Relaxed structures: TaNbO5

In TaNbO5, one Nb atom in 4 (site 1 of 2) was replaced by Ti, Mo or Hf. All runs used one cell of 28 atoms, in which the atoms and the lattice relaxed.

TaNbO5 (Pmm2), relaxed in PBE (VASP):
{"group": "Pmm2", "cell": {"a": 3.859, "b": 7.453, "c": 6.221}, "sites": [["Nb", "1a", 0, 0, 0.4708], ["Nb", "1b", 0, 0.5, 0.5273], ["O", "1a", 0, 0, 0.1195], ["O", "1b", 0, 0.5, 0.8714], ["O", "1c", 0.5, 0, 0.435], ["O", "1d", 0.5, 0.5, 0.564], ["O", "2g", 0, 0.1743, 0.7003], ["O", "2g", 0, 0.3084, 0.3243], ["O", "2h", 0.5, 0.2644, 0.0176], ["Ta", "2g", 0, 0.2512, 0.0009]]}

Ti substituting for Nb (site 1 of 2) in TaNbO5 (Pmm2), 1 in 4, relaxed in PBE (VASP):
28
Lattice="-3.8481 0 -6.2201 3.8481 0 -6.2201 0 -7.491 0" pbc="T T T"
Ta 0 -5.613 -12.342
Ta 0 -1.878 -12.342
O 0 0 -11.602
O 0 -5.059 -10.504
O 0 -2.432 -10.504
Nb 0 0 -9.411
Ti 0 -3.745 -9.146
O -1.914 -3.745 -8.895
O 1.914 -3.745 -8.895
O 0 -6.124 -8.13
O 0 -1.367 -8.13
O 0 -3.745 -6.873
O -1.927 -5.733 -6.264
O 1.927 -5.733 -6.264
O -1.927 -1.758 -6.264
O 1.927 -1.758 -6.264
Ta 0 -5.606 -6.167
Ta 0 -1.885 -6.167
O 0 0 -5.358
O 0 -5.062 -4.291
O 0 -2.429 -4.291
O -1.923 0 -3.477
O 1.923 0 -3.477
Nb 0 0 -3.198
Nb 0 -3.745 -2.867
O 0 -6.074 -1.939
O 0 -1.417 -1.939
O 0 -3.745 -0.681

Mo substituting for Nb (site 1 of 2) in TaNbO5 (Pmm2), 1 in 4, spin-polarized, relaxed in PBE (VASP):
28
Lattice="-3.8511 0 -6.2133 3.8511 0 -6.2133 0 -7.462 0" pbc="T T T"
O 0 0 -11.674
O 0 -5.076 -10.426
O 0 -2.386 -10.426
Nb 0 0 -9.44
Mo 0 -3.731 -9.163
O -1.882 -3.731 -8.942
O 1.882 -3.731 -8.942
O 0 -6.152 -8.067
O 0 -1.31 -8.067
O 0 -3.731 -7.029
Ta 0 -5.567 -6.175
Ta 0 -1.895 -6.175
O -1.93 -5.47 -6.111
O 1.93 -5.47 -6.111
O -1.93 -1.992 -6.111
O 1.93 -1.992 -6.111
O 0 0 -5.485
O 0 -5.155 -4.188
O 0 -2.307 -4.188
O -1.926 0 -3.514
O 1.926 0 -3.514
Nb 0 0 -3.315
Nb 0 -3.731 -2.881
O 0 -6.154 -1.868
O 0 -1.308 -1.868
O 0 -3.731 -0.823
Ta 0 -5.612 -0.006
Ta 0 -1.85 -0.006

Hf substituting for Nb (site 1 of 2) in TaNbO5 (Pmm2), 1 in 4, relaxed in PBE (VASP):
28
Lattice="-3.8689 0 -6.2842 3.8689 0 -6.2842 0 -7.4692 0" pbc="T T T"
Ta 0 -5.584 -12.469
Ta 0 -1.886 -12.469
O 0 0 -11.713
O 0 -5.093 -10.641
O 0 -2.376 -10.641
Nb 0 0 -9.562
Hf 0 -3.735 -9.105
O -2.012 -3.735 -8.896
O 2.012 -3.735 -8.896
O 0 -6.056 -8.254
O 0 -1.413 -8.254
O 0 -3.735 -6.886
O -1.934 -5.743 -6.356
O 1.934 -5.743 -6.356
O -1.934 -1.726 -6.356
O 1.934 -1.726 -6.356
Ta 0 -5.626 -6.234
Ta 0 -1.844 -6.234
O 0 0 -5.403
O 0 -5.049 -4.375
O 0 -2.42 -4.375
O -1.939 0 -3.503
O 1.939 0 -3.503
Nb 0 0 -3.207
Nb 0 -3.735 -2.957
O 0 -6.06 -1.975
O 0 -1.41 -1.975
O 0 -3.735 -0.645
